Relaxed structures from a DFT study of interstitial Pd in ZnO (P63mc)

They can include metastable forms and reference structures, such as a clean host or a free molecule. Learned potentials proposed many of the starting structures, and made any amorphous part.

A periodic cell (O36PdZn36, charge +2), relaxed in r2SCAN:
73
Lattice="9.7064 0 0 4.8532 8.406 0 0 0 10.4233" pbc="T T T"
Zn 3.182 1.759 0.017
Zn 6.495 1.753 0.041
Zn 11.372 4.698 0.001
Zn 9.765 7.487 0.018
Zn 9.705 2.242 0.104
Pd 14.462 8.329 0.805
O 6.311 7.541 1.948
O 3.2 1.86 1.968
O 6.481 1.867 1.994
O 4.846 4.64 1.957
O 8.05 4.783 1.951
O 11.358 4.798 1.958
O 9.71 7.53 1.977
O 9.696 2.14 2.09
O 13.092 7.604 2.109
Zn 4.836 0.996 2.632
Zn 3.197 3.73 2.57
Zn 6.492 3.74 2.578
Zn 8.059 6.637 2.558
Zn 11.382 6.664 2.559
Zn 1.585 1.072 2.7
Zn 9.707 4 2.689
Zn 8.091 1.114 2.775
Zn 4.843 6.387 2.78
O 3.216 3.709 4.534
O 6.508 3.715 4.542
O 8.067 6.599 4.518
O 11.379 6.612 4.541
O 1.587 0.978 4.631
O 4.846 0.995 4.595
O 9.711 3.845 4.636
O 8.122 0.978 4.71
O 4.869 6.498 4.723
Zn 9.716 7.511 5.117
Zn 4.859 4.553 5.16
Zn 8.05 4.738 5.19
Zn 11.382 4.736 5.161
Zn 6.491 7.528 5.221
Zn 3.223 1.879 5.271
Zn 6.464 1.886 5.27
Zn 9.726 1.986 5.26
Zn 12.969 7.512 5.268
O 4.851 4.467 7.117
O 11.359 4.647 7.13
O 9.695 7.496 7.089
O 6.488 1.797 7.247
O 9.709 1.887 7.243
O 8.049 4.66 7.158
O 6.49 7.468 7.208
O 3.176 1.799 7.25
O 12.971 7.423 7.314
Zn 4.939 6.344 7.526
Zn 9.705 3.785 7.725
Zn 8.14 6.521 7.717
Zn 11.222 6.493 7.673
Zn 4.829 0.916 7.821
Zn 8.124 0.939 7.807
Zn 3.206 3.676 7.831
Zn 6.49 3.672 7.838
Zn 1.557 0.903 7.868
O 4.971 6.19 9.524
Zn 13.01 7.152 9.639
O 9.73 3.891 9.698
O 8.239 6.492 9.709
O 11.27 6.506 9.684
O 4.838 0.923 9.799
O 3.184 3.624 9.808
O 6.548 3.608 9.811
O 1.425 0.799 9.937
O 8.203 0.826 9.91
Zn 6.558 7.16 10.101
Zn 4.869 4.445 10.418
Zn 8.079 4.666 10.416

A periodic cell (O36PdZn36, charge +2, atomic moments summing to 1.9 μB), relaxed in r2SCAN:
73
Lattice="9.7064 0 0 4.8532 8.406 0 0 0 10.4233" pbc="T T T"
Zn 6.489 1.873 0.015
Zn 4.868 4.682 0.011
Zn 8.086 4.661 -0.001
Zn 11.37 4.697 0.006
Zn 9.76 7.485 0.005
Pd 14.294 8.244 0.876
O 9.666 1.807 1.964
O 3.232 1.861 1.951
O 6.467 1.857 1.982
O 4.846 4.661 1.977
O 8.07 4.651 1.96
O 11.313 4.662 1.966
O 6.407 7.452 1.959
O 9.694 7.458 1.964
O 12.976 7.484 2.342
Zn 4.838 0.927 2.592
Zn 3.227 3.719 2.593
Zn 6.453 3.721 2.61
Zn 9.689 3.736 2.576
Zn 8.087 6.507 2.581
Zn 11.299 6.523 2.61
Zn 1.673 0.954 2.655
Zn 7.97 1.008 2.839
Zn 4.865 6.384 2.838
O 9.699 3.722 4.533
O 8.078 6.529 4.536
O 1.637 0.938 4.595
O 4.858 0.952 4.555
O 3.259 3.725 4.556
O 6.469 3.731 4.575
O 11.327 6.534 4.599
O 8.093 0.955 4.77
O 4.879 6.522 4.767
Zn 11.334 4.637 5.125
Zn 9.688 7.49 5.126
Zn 3.26 1.878 5.229
Zn 9.759 1.896 5.236
Zn 8.089 4.663 5.177
Zn 6.525 7.493 5.237
Zn 12.93 7.458 5.245
Zn 6.425 1.895 5.26
Zn 4.859 4.609 5.262
O 11.35 4.616 7.096
O 8.08 4.66 7.15
O 9.677 7.514 7.096
O 3.252 1.873 7.198
O 6.45 1.881 7.226
O 9.766 1.894 7.214
O 4.858 4.642 7.228
O 6.524 7.498 7.214
O 12.936 7.466 7.328
Zn 11.187 6.454 7.604
Zn 8.113 1.037 7.67
Zn 4.954 6.502 7.682
Zn 1.657 0.947 7.82
Zn 4.846 0.925 7.828
Zn 3.23 3.727 7.828
Zn 6.484 3.739 7.844
Zn 9.713 3.78 7.755
Zn 8.133 6.516 7.752
Zn 12.809 7.41 9.488
O 11.22 6.468 9.634
O 9.729 3.857 9.729
O 8.211 6.485 9.727
O 1.619 0.927 9.825
O 4.881 0.93 9.8
O 8.138 0.965 9.761
O 6.478 3.737 9.811
O 3.253 3.75 9.799
O 4.898 6.566 9.766
Zn 9.787 2.085 10.3
Zn 6.709 7.424 10.3
Zn 3.28 1.888 10.413

A periodic cell (O36PdZn36, charge +4), relaxed in r2SCAN:
73
Lattice="9.7064 0 0 4.8532 8.406 0 0 0 10.4233" pbc="T T T"
Zn 3.263 1.885 0.048
Zn 6.464 1.886 0.049
Zn 8.102 4.601 0.005
Zn 11.327 4.599 0.005
Zn 4.858 4.654 0.017
Pd 9.713 0.122 0.821
O 9.707 7.489 1.945
O 6.342 7.594 1.901
O 13.072 7.593 1.884
O 3.242 1.873 1.996
O 6.478 1.873 1.998
O 4.854 4.691 1.961
O 8.092 4.658 1.963
O 11.327 4.655 1.961
O 9.714 1.679 2.101
Zn 9.707 3.685 2.543
Zn 4.858 0.953 2.625
Zn 3.261 3.736 2.619
Zn 6.447 3.738 2.62
Zn 8.14 6.508 2.568
Zn 11.277 6.508 2.561
Zn 4.845 6.432 2.754
Zn 1.766 1.009 2.854
Zn 7.95 1.002 2.857
O 9.711 3.687 4.511
O 8.075 6.562 4.5
O 11.354 6.563 4.493
O 4.864 0.958 4.58
O 3.274 3.742 4.573
O 6.441 3.742 4.574
O 4.859 6.545 4.66
O 1.645 0.938 4.773
O 8.084 0.94 4.775
Zn 8.082 4.667 5.084
Zn 11.343 4.67 5.079
Zn 9.719 7.492 5.131
Zn 3.308 1.92 5.272
Zn 6.423 1.92 5.273
Zn 9.721 1.892 5.291
Zn 4.858 4.663 5.283
Zn 6.495 7.433 5.264
Zn 12.934 7.434 5.263
O 11.372 4.65 7.048
O 8.039 4.649 7.053
O 9.706 7.494 7.098
O 3.254 1.882 7.257
O 6.452 1.882 7.259
O 4.852 4.696 7.265
O 6.484 7.419 7.266
O 12.931 7.422 7.269
O 9.709 1.863 7.382
Zn 1.699 0.875 7.648
Zn 8.013 0.882 7.643
Zn 9.706 3.909 7.613
Zn 8.161 6.475 7.691
Zn 11.251 6.476 7.689
Zn 4.851 0.906 7.837
Zn 3.228 3.759 7.826
Zn 6.472 3.757 7.83
Zn 4.855 6.533 7.836
Zn 9.714 2.043 9.505
O 9.712 3.871 9.634
O 8.255 6.412 9.674
O 11.162 6.407 9.671
O 4.862 0.938 9.817
O 3.249 3.733 9.804
O 6.469 3.735 9.808
O 1.525 0.859 9.957
O 8.194 0.857 9.956
O 4.858 6.735 9.955
Zn 6.766 7.298 10.227
Zn 12.663 7.292 10.177
Zn 9.716 7.491 10.409

A periodic cell (O36PdZn36), relaxed in r2SCAN:
73
Lattice="9.7064 0 0 4.8532 8.406 0 0 0 10.4233" pbc="T T T"
Zn 8.106 4.68 0.002
O 6.448 6.974 1.737
Pd 0.576 0.307 1.78
O 9.3 2.08 1.759
O 6.44 1.875 1.952
O 3.402 1.961 1.951
O 4.844 4.625 1.953
O 11.291 4.622 1.969
O 8.094 4.667 1.964
O 12.781 7.375 1.96
O 9.65 7.465 1.968
Zn 4.922 0.896 2.586
Zn 7.961 0.867 2.619
Zn 6.481 3.737 2.553
Zn 9.675 3.734 2.612
Zn 3.236 3.808 2.59
Zn 4.732 6.445 2.622
Zn 8.072 6.508 2.605
Zn 11.2 6.465 2.609
Zn 2.153 1.245 3.127
O 6.468 3.732 4.541
O 4.853 0.935 4.569
O 8.068 0.917 4.582
O 3.237 3.735 4.572
O 9.714 3.72 4.578
O 4.831 6.528 4.583
O 11.285 6.515 4.575
O 8.079 6.552 4.572
O 1.722 0.996 4.927
Zn 6.476 1.885 5.203
Zn 9.661 1.865 5.208
Zn 4.873 4.666 5.203
Zn 8.083 4.668 5.163
Zn 11.326 4.66 5.218
Zn 6.449 7.436 5.204
Zn 12.904 7.45 5.186
Zn 9.698 7.479 5.214
Zn 3.423 1.977 5.409
O 8.074 4.658 7.126
O 12.909 7.452 7.145
O 6.451 1.874 7.165
O 9.672 1.87 7.175
O 4.85 4.646 7.164
O 11.337 4.663 7.178
O 6.46 7.438 7.172
O 9.709 7.486 7.175
O 3.295 1.903 7.311
Zn 1.622 0.933 7.691
Zn 8.058 0.908 7.76
Zn 6.472 3.735 7.814
Zn 9.694 3.748 7.761
Zn 4.819 6.522 7.757
Zn 8.099 6.517 7.758
Zn 11.305 6.526 7.822
Zn 4.89 0.914 7.89
Zn 3.237 3.777 7.892
O 1.643 0.945 9.652
O 8.055 0.907 9.715
O 9.713 3.785 9.717
O 4.807 6.516 9.71
O 8.139 6.516 9.712
O 4.865 0.933 9.84
O 3.241 3.743 9.842
O 6.49 3.746 9.778
O 11.315 6.531 9.781
Zn 9.69 1.902 10.224
Zn 6.49 7.43 10.211
Zn 3.207 1.848 10.404
Zn 6.5 1.882 10.412
Zn 4.88 4.686 10.414
Zn 11.319 4.673 10.415
Zn 9.708 7.464 10.414
Zn 12.941 7.471 10.412

A periodic cell (O36PdZn36, charge +1, atomic moments summing to 0.9 μB), relaxed in r2SCAN:
73
Lattice="9.7064 0 0 4.8532 8.406 0 0 0 10.4233" pbc="T T T"
Pd 0.631 0.349 1.711
O 6.479 7.003 1.744
O 9.328 2.094 1.755
O 3.312 1.909 1.934
O 6.407 1.885 1.942
O 4.84 4.598 1.943
O 8.1 4.67 1.957
O 11.322 4.67 1.966
O 9.707 7.465 1.966
O 12.934 7.464 1.978
Zn 4.899 0.901 2.583
Zn 7.95 0.954 2.63
Zn 6.489 3.741 2.554
Zn 3.233 3.787 2.583
Zn 9.704 3.776 2.602
Zn 4.801 6.399 2.632
Zn 8.124 6.509 2.6
Zn 11.303 6.524 2.592
Zn 2.173 1.256 3.208
O 6.46 3.729 4.533
O 4.807 0.941 4.563
O 8.065 0.934 4.578
O 3.219 3.692 4.564
O 9.72 3.719 4.567
O 4.842 6.518 4.58
O 11.313 6.531 4.554
O 8.079 6.559 4.566
O 1.655 0.958 4.932
Zn 8.08 4.666 5.141
Zn 6.443 1.881 5.194
Zn 4.852 4.639 5.194
Zn 11.33 4.674 5.202
Zn 9.712 7.474 5.202
Zn 12.924 7.463 5.189
Zn 9.632 1.892 5.264
Zn 6.454 7.399 5.265
Zn 3.382 1.953 5.454
O 8.07 4.657 7.105
O 12.916 7.456 7.145
O 6.434 1.868 7.153
O 9.668 1.874 7.226
O 4.836 4.632 7.153
O 11.338 4.675 7.161
O 6.456 7.433 7.228
O 9.718 7.477 7.16
O 3.245 1.871 7.352
Zn 8.12 6.506 7.749
Zn 1.584 0.913 7.768
Zn 8.034 0.907 7.761
Zn 6.47 3.733 7.792
Zn 9.698 3.777 7.75
Zn 4.801 6.499 7.76
Zn 11.313 6.53 7.82
Zn 4.882 0.898 7.87
Zn 3.222 3.773 7.873
O 8.033 0.912 9.722
O 9.721 3.818 9.708
O 4.803 6.493 9.72
O 8.171 6.503 9.707
O 1.576 0.903 9.783
O 4.844 0.927 9.824
O 3.227 3.725 9.827
O 6.485 3.742 9.762
O 11.34 6.545 9.787
Zn 9.615 1.96 10.184
Zn 6.504 7.334 10.176
Zn 3.202 1.844 10.367
Zn 6.467 1.882 10.403
Zn 4.864 4.654 10.404
Zn 8.098 4.672 10.417
Zn 11.33 4.687 10.411
Zn 9.725 7.464 10.411
Zn 12.956 7.479 10.4

A periodic cell (O36PdZn36, charge +3, atomic moments summing to 1 μB), relaxed in r2SCAN:
73
Lattice="9.7064 0 0 4.8532 8.406 0 0 0 10.4233" pbc="T T T"
Zn 3.229 1.833 0.033
Zn 6.463 1.83 0.046
Zn 4.861 4.572 0.034
Zn 11.381 4.708 0.021
Zn 9.77 7.503 0.031
Pd 14.449 8.341 0.835
O 6.316 7.52 1.931
O 3.218 1.865 1.979
O 6.477 1.871 2
O 9.685 1.912 1.993
O 4.842 4.659 1.994
O 8.065 4.711 1.957
O 11.333 4.721 1.978
O 9.713 7.504 1.987
O 13.084 7.576 2.118
Zn 4.844 0.975 2.633
Zn 3.218 3.724 2.618
Zn 6.467 3.736 2.618
Zn 9.698 3.846 2.628
Zn 8.097 6.564 2.568
Zn 11.361 6.595 2.569
Zn 1.666 1.014 2.728
Zn 8.006 1.054 2.838
Zn 4.845 6.383 2.842
O 8.068 6.572 4.517
O 11.377 6.581 4.543
O 1.607 0.945 4.648
O 4.847 0.978 4.592
O 3.244 3.709 4.575
O 6.477 3.726 4.577
O 9.703 3.758 4.569
O 8.099 0.954 4.759
O 4.862 6.514 4.767
Zn 11.354 4.687 5.126
Zn 9.716 7.499 5.113
Zn 8.07 4.699 5.165
Zn 3.238 1.873 5.283
Zn 6.436 1.896 5.281
Zn 9.734 1.927 5.274
Zn 4.856 4.583 5.254
Zn 6.505 7.494 5.263
Zn 12.945 7.481 5.312
O 11.354 4.638 7.095
O 8.063 4.656 7.133
O 9.697 7.508 7.082
O 4.852 4.575 7.223
O 3.192 1.833 7.264
O 6.465 1.841 7.262
O 9.725 1.886 7.263
O 6.511 7.479 7.255
O 12.956 7.448 7.381
Zn 9.709 3.795 7.716
Zn 4.952 6.428 7.66
Zn 8.161 6.505 7.713
Zn 11.191 6.462 7.662
Zn 4.828 0.917 7.825
Zn 8.103 0.993 7.76
Zn 3.206 3.71 7.835
Zn 6.495 3.713 7.844
Zn 1.591 0.922 7.868
Zn 12.881 7.301 9.575
O 9.737 3.92 9.691
O 4.927 6.451 9.75
O 8.273 6.474 9.7
O 11.233 6.488 9.678
O 4.843 0.933 9.804
O 3.218 3.688 9.815
O 6.503 3.685 9.82
O 8.194 0.874 9.938
O 1.448 0.831 9.963
Zn 6.689 7.263 10.171
Zn 9.723 2.226 10.385
Zn 8.079 4.665 10.419

A periodic cell (O36PdZn36, charge +3, atomic moments summing to 1 μB), relaxed in r2SCAN:
73
Lattice="9.7064 0 0 4.8532 8.406 0 0 0 10.4233" pbc="T T T"
Zn 3.196 1.833 0.035
Zn 6.457 1.829 0.047
Zn 11.351 4.685 0.026
Pd 9.588 0.1 0.858
O 8.056 4.729 1.948
O 6.303 7.579 1.925
O 3.208 1.875 1.983
O 6.468 1.883 2.005
O 4.83 4.682 1.953
O 11.321 4.74 1.979
O 9.702 7.521 1.957
O 13.066 7.645 2.088
O 9.671 1.872 2.166
Zn 11.355 6.626 2.536
Zn 4.834 0.981 2.622
Zn 3.216 3.743 2.59
Zn 6.449 3.76 2.585
Zn 9.685 3.806 2.571
Zn 8.107 6.575 2.56
Zn 1.667 1.054 2.789
Zn 4.822 6.425 2.767
Zn 7.982 1.086 2.905
O 3.238 3.724 4.549
O 6.461 3.744 4.545
O 8.069 6.585 4.502
O 11.363 6.604 4.515
O 4.839 0.976 4.58
O 9.695 3.766 4.554
O 1.607 0.968 4.718
O 4.854 6.528 4.699
O 8.088 0.969 4.848
Zn 8.056 4.71 5.12
Zn 11.347 4.711 5.074
Zn 9.709 7.505 5.121
Zn 4.845 4.615 5.212
Zn 6.493 7.488 5.218
Zn 3.256 1.902 5.274
Zn 6.397 1.934 5.26
Zn 9.735 1.959 5.299
Zn 12.943 7.458 5.287
O 8.026 4.681 7.093
O 11.369 4.658 7.053
O 9.687 7.501 7.093
O 6.436 1.861 7.238
O 4.842 4.57 7.179
O 6.494 7.454 7.204
O 3.204 1.846 7.252
O 9.716 1.911 7.379
O 12.955 7.414 7.359
Zn 8.051 0.938 7.591
Zn 9.698 3.906 7.634
Zn 4.954 6.408 7.676
Zn 8.133 6.519 7.739
Zn 11.193 6.468 7.681
Zn 1.641 0.873 7.782
Zn 4.827 0.917 7.83
Zn 3.203 3.721 7.826
Zn 6.478 3.724 7.836
Zn 12.91 7.283 9.631
Zn 9.679 2.103 9.705
O 9.721 3.932 9.652
O 4.933 6.436 9.727
O 8.228 6.487 9.713
O 11.241 6.488 9.688
O 4.825 0.947 9.803
O 3.192 3.683 9.8
O 6.499 3.68 9.805
O 1.451 0.83 9.93
O 8.152 0.865 9.898
Zn 6.644 7.239 10.29
Zn 4.844 4.561 10.416
Zn 8.079 4.653 10.416
Zn 9.751 7.504 10.422

A periodic cell (O36PdZn36, charge +1, atomic moments summing to 0.9 μB), relaxed in r2SCAN:
73
Lattice="9.7064 0 0 4.8532 8.406 0 0 0 10.4233" pbc="T T T"
Zn 3.232 1.841 0.038
Zn 12.948 7.459 0.038
Zn 6.478 1.752 0.079
Zn 4.767 4.716 0.082
O 9.696 1.747 1.956
O 3.222 1.839 2.017
O 6.482 1.804 2.032
O 4.819 4.683 2.033
O 11.42 4.688 1.961
O 12.947 7.45 2.004
O 6.385 7.487 1.958
O 9.789 7.508 1.958
O 8.165 4.689 2.076
Zn 9.885 3.602 2.338
Zn 8.085 6.719 2.346
Zn 6.445 3.704 2.399
Zn 11.34 6.525 2.639
Zn 1.608 0.906 2.68
Zn 4.846 0.932 2.668
Zn 8.088 0.885 2.671
Zn 3.255 3.697 2.678
Zn 4.832 6.527 2.678
Zn 8.411 4.838 4.125
O 9.864 3.647 4.393
O 6.433 3.684 4.405
O 8.106 6.688 4.397
O 1.594 0.902 4.639
O 4.849 0.924 4.631
O 8.083 0.909 4.64
O 3.252 3.702 4.64
O 4.854 6.506 4.646
O 11.311 6.507 4.614
Zn 3.216 1.831 5.236
Zn 6.461 1.835 5.22
Zn 9.688 1.879 5.24
Zn 4.857 4.637 5.232
Zn 11.345 4.641 5.24
Zn 6.488 7.426 5.243
Zn 12.938 7.441 5.242
Zn 9.711 7.468 5.239
Pd 7.405 4.218 6.16
O 3.21 1.827 7.204
O 6.429 1.875 7.244
O 9.682 1.865 7.216
O 4.846 4.612 7.248
O 11.291 4.633 7.209
O 6.475 7.418 7.219
O 9.671 7.425 7.206
O 12.925 7.453 7.208
Zn 1.59 0.895 7.799
Zn 4.807 0.882 7.82
Zn 8.061 0.914 7.821
Zn 3.189 3.681 7.819
Zn 4.827 6.51 7.82
Zn 11.309 6.511 7.81
Zn 9.77 3.668 7.97
O 8.074 4.63 7.988
Zn 8.079 6.577 7.964
Zn 6.213 3.58 8.243
O 1.639 0.92 9.766
O 4.851 0.941 9.786
O 8.081 0.903 9.79
O 3.265 3.692 9.785
O 4.838 6.525 9.789
O 11.352 6.529 9.775
O 9.783 3.684 9.973
O 8.105 6.591 9.967
O 6.425 3.696 10.136
Zn 9.717 1.774 10.411
Zn 8.131 4.671 10.367
Zn 11.408 4.686 10.415
Zn 6.423 7.487 10.411
Zn 9.783 7.493 10.413

A periodic cell (O36PdZn36), relaxed in r2SCAN:
73
Lattice="9.7064 0 0 4.8532 8.406 0 0 0 10.4233" pbc="T T T"
Zn 11.287 4.74 0.036
Zn 12.872 7.481 0.028
Pd 10.379 7.088 0.927
O 9.734 1.857 1.948
O 3.297 1.822 1.953
O 6.492 1.851 1.961
O 4.901 4.65 1.952
O 11.418 4.604 2.043
O 8.121 4.673 1.96
O 13.049 7.431 2.036
O 6.548 7.454 1.952
Zn 1.645 0.926 2.547
Zn 6.511 3.72 2.549
Zn 8.118 0.913 2.554
Zn 3.329 3.675 2.591
Zn 9.743 3.727 2.557
Zn 4.957 6.496 2.588
Zn 4.899 0.972 2.68
Zn 8.086 6.49 2.682
O 9.767 7.449 2.821
Zn 11.613 6.374 2.914
O 8.12 0.943 4.533
O 1.609 0.955 4.519
O 9.728 3.725 4.537
O 6.47 3.756 4.522
O 3.278 3.758 4.561
O 4.864 6.515 4.558
O 4.868 1.025 4.716
O 8.031 6.508 4.715
O 11.417 6.5 4.846
Zn 9.711 7.488 5.055
Zn 3.189 1.904 5.166
Zn 6.55 1.917 5.162
Zn 9.716 1.877 5.202
Zn 8.104 4.611 5.164
Zn 11.345 4.57 5.239
Zn 4.885 4.672 5.238
Zn 6.43 7.518 5.162
Zn 13.052 7.532 5.242
O 6.542 1.92 7.128
O 3.117 1.952 7.13
O 8.08 4.591 7.128
O 6.342 7.534 7.126
O 9.686 1.881 7.169
O 11.294 4.638 7.19
O 4.852 4.673 7.214
O 9.606 7.534 7.22
O 12.952 7.513 7.192
Zn 4.829 1.145 7.492
Zn 7.896 6.46 7.512
Zn 11.316 6.538 7.55
Zn 8.088 0.95 7.84
Zn 1.579 0.955 7.828
Zn 9.689 3.728 7.838
Zn 6.469 3.738 7.865
Zn 3.212 3.775 7.861
Zn 4.807 6.539 7.858
Zn 9.393 7.672 9.337
O 4.787 1.173 9.511
O 7.87 6.498 9.523
O 11.298 6.557 9.544
O 8.067 0.939 9.803
O 1.606 0.956 9.797
O 6.49 3.737 9.823
O 3.197 3.808 9.822
O 9.699 3.757 9.801
O 4.789 6.56 9.82
Zn 6.41 1.829 10.404
Zn 3.217 1.924 10.408
Zn 9.677 1.89 10.405
Zn 4.868 4.681 10.405
Zn 8.108 4.76 10.403
Zn 6.432 7.486 10.407

A periodic cell (O70PdZn70, charge +2, atomic moments summing to 1.9 μB), relaxed in r2SCAN:
141
Lattice="9.7064 5.604 -5.2116 3.2355 11.208 5.2116 11.3242 -2.802 5.2116" pbc="T T T"
Pd 9.473 5.469 -4.379
O 11.29 4.675 -3.272
O 9.696 7.437 -3.272
O 8.152 4.705 -2.91
Zn 6.474 3.736 -2.623
Zn 11.392 6.574 -2.54
Zn 9.75 3.607 -2.413
Zn 8 6.638 -2.413
O 1.602 0.923 -0.619
O 6.478 3.739 -0.641
O 16.205 3.749 -0.64
O 12.96 3.776 -0.644
O 11.356 6.552 -0.602
O 14.574 6.554 -0.624
O 9.752 9.33 -0.643
O 12.964 9.342 -0.625
O 11.35 12.157 -0.64
O 9.755 3.736 -0.494
O 8.115 6.578 -0.494
Zn 9.704 1.842 0.043
Zn 3.269 1.886 -0.01
Zn 6.478 1.881 -0.005
Zn 12.948 1.905 -0.033
Zn 4.869 4.668 -0.005
Zn 8.087 4.667 0.011
Zn 14.589 4.694 0.003
Zn 17.8 4.679 0.025
Zn 6.449 7.48 0.041
Zn 12.978 7.492 0.039
Zn 16.181 7.483 0.028
Zn 8.126 10.258 -0.033
Zn 11.361 10.285 0.003
Zn 14.57 10.274 0.028
Zn 12.95 13.083 0.02
Zn 11.371 4.701 0.064
Zn 9.761 7.491 0.063
O 12.988 1.905 1.94
O 16.203 1.877 1.95
O 8.144 10.293 1.941
O 9.729 13.092 1.95
O 4.839 -0.911 1.966
O 3.245 1.872 1.96
O 6.468 1.875 1.969
O 9.692 1.867 2.001
O 1.632 4.644 1.967
O 4.858 4.664 1.969
O 8.078 4.663 1.985
O 11.342 4.691 2.028
O 14.585 4.703 1.977
O 17.795 4.68 1.986
O 19.421 7.44 1.972
O 6.463 7.458 2.001
O 9.736 7.475 2.027
O 12.961 7.482 2.017
O 16.18 7.481 2.003
O 11.367 10.278 1.977
O 14.57 10.27 2.003
O 17.812 10.282 1.969
O 12.95 13.07 1.983
O 16.155 13.096 1.97
Zn 11.36 1.022 2.54
Zn 6.564 9.325 2.539
Zn 4.865 0.952 2.616
Zn 8.068 0.963 2.634
Zn 14.582 0.95 2.586
Zn 3.259 3.735 2.616
Zn 6.468 3.734 2.618
Zn 9.702 3.749 2.585
Zn 16.172 3.733 2.602
Zn 12.975 3.758 2.59
Zn 4.867 6.506 2.633
Zn 8.099 6.527 2.583
Zn 17.789 6.551 2.618
Zn 21.043 6.555 2.609
Zn 19.406 9.313 2.592
Zn 9.743 9.356 2.59
Zn 16.2 9.352 2.609
Zn 11.321 12.137 2.602
Zn 14.567 12.129 2.615
Zn 17.769 12.146 2.591
Zn 8.115 12.152 2.585
Zn 16.201 14.942 2.607
Zn 11.354 6.553 2.66
Zn 14.571 6.552 2.653
Zn 12.961 9.341 2.653
Zn 22.484 12.998 4.306
O 20.882 12.056 4.442
O 9.753 -1.832 4.549
O 11.347 1.112 4.524
O 6.636 9.269 4.523
O 3.28 9.369 4.548
O 8.094 0.931 4.606
O 14.568 0.935 4.563
O 6.47 3.736 4.595
O 16.195 3.73 4.574
O 9.7 3.755 4.561
O 12.988 3.773 4.561
O 4.851 6.546 4.605
O 8.104 6.521 4.56
O 17.815 6.529 4.591
O 14.578 6.566 4.65
O 19.421 9.321 4.561
O 9.762 9.36 4.561
O 16.212 9.358 4.589
O 8.095 12.146 4.562
O 11.329 12.159 4.574
O 14.563 12.163 4.589
O 17.782 12.155 4.561
O 11.35 6.552 4.651
O 12.977 9.341 4.65
Zn 11.408 -0.667 5.077
Zn 11.337 4.64 5.147
Zn 9.688 7.497 5.147
Zn 5.125 10.21 5.076
Zn 9.677 1.918 5.213
Zn 13.009 1.938 5.211
Zn 8.09 4.669 5.198
Zn 14.595 4.676 5.204
Zn 6.5 7.419 5.211
Zn 16.225 7.502 5.199
Zn 21.037 10.238 5.196
Zn 8.183 10.295 5.21
Zn 11.348 10.3 5.204
Zn 14.611 10.3 5.197
Zn 17.837 10.296 5.198
Zn 19.384 13.097 5.196
Zn 12.954 7.479 5.264
O 11.332 4.591 7.13
O 9.642 7.517 7.13
O 14.576 4.642 7.19
O 16.246 7.49 7.198
O 11.307 10.304 7.189
O 14.612 10.325 7.197
O 17.825 10.291 7.18
O 12.928 7.468 7.348
Zn 11.15 6.437 7.621
Zn 14.667 6.496 7.69
Zn 12.96 9.46 7.687
Zn 12.953 3.714 7.81
Zn 9.694 9.359 7.809
Zn 16.22 9.363 7.787
